Relaxed structures: Ni2CuAl4

The amount of Fe in Ni2CuAl4 was varied, by putting it in place of one Ni atom (site 2 of 2) in cells of 28 and 14 atoms. In each cell the atoms and the lattice relaxed.

Ni2CuAl4 (C2/m), relaxed in HSEsol:
{"group": "C2/m", "cell": {"a": 4.092, "b": 4.092, "c": 21.525, "beta": 95.12}, "sites": [["Al", "4i", 0.0456, 0.5, 0.06], ["Al", "4i", 0.1088, 0.5, 0.2013], ["Al", "4i", 0.1696, 0.5, 0.33], ["Al", "4i", 0.2301, 0.5, 0.4576], ["Cu", "4i", 0.0757, 0, 0.1299], ["Ni", "4i", 0.1382, 0, 0.264], ["Ni", "4i", 0.2023, 0, 0.3987]]}

Fe substituting for Ni (site 2 of 2) in Ni2CuAl4 (C2/m), 12.5% Fe, spin-polarized, relaxed in PBEsol:
28
Lattice="4.0805 0 -0.0103 0 -4.0824 0 -0.1644 -2.0412 -21.7752" pbc="T T T"
Al -0.09 -4.082 -20.485
Al 1.949 -2.041 -20.487
Cu 1.943 -4.082 -18.976
Cu -0.098 -2.041 -18.969
Al -0.096 -4.082 -17.407
Al 1.944 -2.041 -17.412
Ni 1.947 -4.082 -16.064
Ni -0.094 -2.041 -15.992
Al -0.09 -4.082 -14.582
Al 1.95 -2.041 -14.588
Ni 1.953 -4.082 -13.158
Fe -0.087 -2.041 -13.088
Al -0.084 -4.082 -11.825
Al 1.956 -2.041 -11.83
Al 4 -2.041 -10.004
Al 1.96 -4.082 -9.944
Ni 4.003 -4.082 -8.667
Ni 1.962 -2.041 -8.66
Al 1.966 -4.082 -7.179
Al 4.006 -2.041 -7.191
Ni 4.009 -4.082 -5.753
Ni 1.97 -2.041 -5.753
Al 1.972 -4.082 -4.374
Al 4.012 -2.041 -4.377
Cu 4.014 -4.082 -2.819
Cu 1.973 -2.041 -2.813
Al 1.966 -4.082 -1.296
Al 4.006 -2.041 -1.305

Fe substituting for Ni (site 2 of 2) in Ni2CuAl4 (C2/m), 25% Fe, relaxed in PBEsol:
14
Lattice="2.0555 -2.0559 -0.0054 2.0555 2.0559 -0.0054 -1.8926 0 21.394" pbc="T T T"
Al 2.128 0 1.303
Cu 0.065 0 2.809
Al 2.122 0 4.332
Ni 0.069 0 5.688
Al 2.128 0 7.13
Fe 0.076 0 8.546
Al 2.134 0 9.751
Al 0.083 0 11.533
Ni 2.141 0 12.814
Al 0.09 0 14.287
Ni 2.149 0 15.688
Al 0.097 0 17.069
Cu 2.154 0 18.617
Al 0.091 0 20.116
